Relaxed structures: InGaSeTe

The amount of Si in InGaSeTe was varied, by putting it in place of one Ga atom in cells of 64, 36 and 16 atoms. In each cell the atoms and the lattice relaxed.

Si substituting for Ga in InGaSeTe (R3m), 6.25% Si, relaxed in r2SCAN+D3(BJ):
{"group": "R3m", "cell": {"a": 16.202, "c": 25.247}, "sites": [["Ga", "9b", 0.0001, 0.5001, 0.9962], ["Ga", "9b", 0.0832, 0.1663, 0.6624], ["Ga", "9b", 0.1664, 0.0832, 0.3292], ["Ga", "18c", 0.0825, 0.4131, 0.6615], ["In", "3a", 0, 0, 0.892], ["In", "9b", 0.0832, 0.1665, 0.5589], ["In", "9b", 0.1665, 0.0832, 0.2257], ["In", "9b", 0.1667, 0.3334, 0.2259], ["In", "18c", 0.0824, 0.4144, 0.5581], ["Se", "3a", 0, 0, 0.1757], ["Se", "9b", 0.001, 0.5005, 0.1746], ["Se", "9b", 0.0833, 0.1665, 0.8439], ["Se", "9b", 0.1668, 0.0834, 0.5093], ["Se", "18c", 0.0005, 0.2496, 0.1755], ["Si", "3a", 0, 0, 0.9966], ["Te", "3a", 0, 0, 0.3796], ["Te", "9b", 0.0008, 0.5004, 0.38], ["Te", "9b", 0.0817, 0.1634, 0.0431], ["Te", "9b", 0.1666, 0.0833, 0.7127], ["Te", "18c", 0.0836, 0.416, 0.0462]]}

Si substituting for Ga in InGaSeTe (R3m), 6.25% Si, relaxed in PBE+D3(BJ):
{"group": "R3m", "cell": {"a": 16.244, "c": 24.774}, "sites": [["Ga", "9b", 0.0001, 0.5, 0.9975], ["Ga", "9b", 0.0832, 0.1663, 0.6637], ["Ga", "9b", 0.1663, 0.0831, 0.3304], ["Ga", "18c", 0.0825, 0.413, 0.6627], ["In", "3a", 0, 0, 0.8909], ["In", "9b", 0.0832, 0.1665, 0.5577], ["In", "9b", 0.1664, 0.0832, 0.2245], ["In", "9b", 0.1667, 0.3334, 0.2248], ["In", "18c", 0.0823, 0.4143, 0.5568], ["Se", "3a", 0, 0, 0.1726], ["Se", "9b", 0.0011, 0.5005, 0.1714], ["Se", "9b", 0.0832, 0.1664, 0.8409], ["Se", "9b", 0.1668, 0.0834, 0.5062], ["Se", "18c", 0.0006, 0.2495, 0.1723], ["Si", "3a", 0, 0, 0.9977], ["Te", "3a", 0, 0, 0.3828], ["Te", "9b", 0.0008, 0.5004, 0.3833], ["Te", "9b", 0.0814, 0.1628, 0.0459], ["Te", "9b", 0.1665, 0.0832, 0.7159], ["Te", "18c", 0.0836, 0.4159, 0.0493]]}

Si substituting for Ga in InGaSeTe (R3m), 11.1% Si, relaxed in r2SCAN+D3(BJ):
36
Lattice="-2.0383 -5.8566 8.4195 -4.0528 -4.6935 -8.4195 6.0265 -10.5128 -0.0009" pbc="T T T"
Se 1.971 -15.205 -3.994
Se -0.027 -11.707 -3.995
Se -2.035 -8.188 -3.999
In -0.048 -14.039 -2.723
In -2.045 -10.526 -2.744
In 1.974 -10.517 -2.726
In -4.05 -7.025 -2.732
In -0.023 -7.02 -2.722
In -2.032 -3.53 -2.732
Ga -0.041 -14.043 -0.11
Ga -2.038 -10.509 -0.134
Ga 1.967 -10.509 -0.116
Ga -4.029 -7.013 -0.124
Ga -0.018 -7.023 -0.109
Ga -2.032 -3.554 -0.124
Te -0.034 -18.717 1.137
Te -4.099 -11.7 1.114
Te 4.01 -11.712 1.137
Te -2.063 -15.214 1.161
Te 1.974 -15.207 1.175
Te -0.038 -11.707 1.161
Te -2.035 -8.195 1.163
Te 1.998 -8.187 1.171
Te -0.012 -4.691 1.163
Se -0.043 -14.042 4.431
Se -2.056 -10.55 4.42
Se 1.995 -10.53 4.424
Se -0.022 -7.021 4.446
Se 1.973 -17.545 4.465
Se 3.999 -14.037 4.465
In 1.965 -12.857 5.693
In -0.036 -9.372 5.675
In -2.032 -5.86 5.722
Ga 1.955 -12.856 8.303
Ga -0.047 -9.387 8.286
Si 3.964 -16.355 8.383

Si substituting for Ga in InGaSeTe (R3m), 11.1% Si, relaxed in PBE+D3(BJ):
36
Lattice="-2.0384 -5.8734 8.2657 -4.0673 -4.702 -8.2657 6.0367 -10.5356 0.0067" pbc="T T T"
Se 1.969 -15.237 -3.99
Se -0.032 -11.732 -3.997
Se -2.043 -8.203 -4.004
In -0.057 -14.068 -2.698
In -2.055 -10.546 -2.722
In 1.969 -10.536 -2.699
In -4.063 -7.038 -2.712
In -0.029 -7.033 -2.697
In -2.042 -3.537 -2.712
Ga -0.042 -14.076 -0.074
Ga -2.037 -10.532 -0.099
Ga 1.97 -10.529 -0.078
Ga -4.032 -7.032 -0.092
Ga -0.019 -7.039 -0.072
Ga -2.032 -3.567 -0.092
Si 6.022 -10.527 -0.006
Te -0.037 -18.778 1.191
Te -2.066 -15.25 1.224
Te 1.975 -15.241 1.239
Te -4.109 -11.728 1.168
Te -0.038 -11.736 1.224
Te 4.033 -11.73 1.191
Te -2.039 -8.215 1.227
Te 1.999 -8.205 1.239
Te -0.011 -4.702 1.227
Se 1.972 -17.587 4.313
Se -0.045 -14.075 4.277
Se 4.005 -14.065 4.313
Se -2.061 -10.578 4.262
Se 2 -10.555 4.269
Se -0.025 -7.036 4.296
In -0.039 -9.396 5.543
In 1.965 -12.886 5.566
In -2.044 -5.87 5.589
Ga 1.959 -12.89 8.188
Ga -0.042 -9.418 8.167

Si substituting for Ga in InGaSeTe (R3m), 25% Si, relaxed in r2SCAN+D3(BJ):
{"group": "R3m", "cell": {"a": 8.092, "c": 25.223}, "sites": [["Ga", "9b", 0.0052, 0.5026, 0.9942], ["In", "3a", 0, 0, 0.8947], ["In", "9b", 0.0016, 0.5008, 0.8909], ["Se", "3a", 0, 0, 0.1737], ["Se", "9b", 0.168, 0.336, 0.5092], ["Si", "3a", 0, 0, 0.0006], ["Te", "3a", 0, 0, 0.38], ["Te", "9b", 0.0061, 0.5031, 0.3791]]}

Si substituting for Ga in InGaSeTe (R3m), 25% Si, relaxed in PBE+D3(BJ):
{"group": "R3m", "cell": {"a": 8.099, "c": 24.778}, "sites": [["Ga", "9b", 0.1699, 0.3399, 0.3381], ["In", "3a", 0, 0, 0.1059], ["In", "9b", 0.1676, 0.3351, 0.4438], ["Se", "3a", 0, 0, 0.8298], ["Se", "9b", 0.0032, 0.5016, 0.8273], ["Si", "3a", 0, 0, 0.9979], ["Te", "3a", 0, 0, 0.6163], ["Te", "9b", 0.1696, 0.3392, 0.9512]]}
